Relaxed structures: V2Ta3Nb2C7

In V2Ta3Nb2C7, every Nb atom was replaced by Mo or W. Each began in the structure of V2Ta3Nb2C7, and the atoms and the lattice relaxed within its symmetry.

V2Ta3Mo2C7 (R3m), relaxed in PBEsol (VASP):
{"group": "R3m", "cell": {"a": 3.066, "c": 52.309}, "sites": [["C", "3a", 0, 0, 0.0723], ["C", "3a", 0, 0, 0.2157], ["C", "3a", 0, 0, 0.3559], ["C", "3a", 0, 0, 0.4997], ["C", "3a", 0, 0, 0.6409], ["C", "3a", 0, 0, 0.7889], ["C", "3a", 0, 0, 0.9264], ["Mo", "3a", 0, 0, 0.2829], ["Mo", "3a", 0, 0, 0.999], ["Ta", "3a", 0, 0, 0.4309], ["Ta", "3a", 0, 0, 0.714], ["Ta", "3a", 0, 0, 0.8574], ["V", "3a", 0, 0, 0.1442], ["V", "3a", 0, 0, 0.5718]]}

V2Ta3W2C7 (R3m), relaxed in PBEsol (VASP):
{"group": "R3m", "cell": {"a": 3.07, "c": 52.353}, "sites": [["C", "3a", 0, 0, 0.0725], ["C", "3a", 0, 0, 0.2156], ["C", "3a", 0, 0, 0.3558], ["C", "3a", 0, 0, 0.4996], ["C", "3a", 0, 0, 0.6409], ["C", "3a", 0, 0, 0.7889], ["C", "3a", 0, 0, 0.9265], ["Ta", "3a", 0, 0, 0.431], ["Ta", "3a", 0, 0, 0.7142], ["Ta", "3a", 0, 0, 0.8573], ["V", "3a", 0, 0, 0.1442], ["V", "3a", 0, 0, 0.5716], ["W", "3a", 0, 0, 0.2829], ["W", "3a", 0, 0, 0.9991]]}
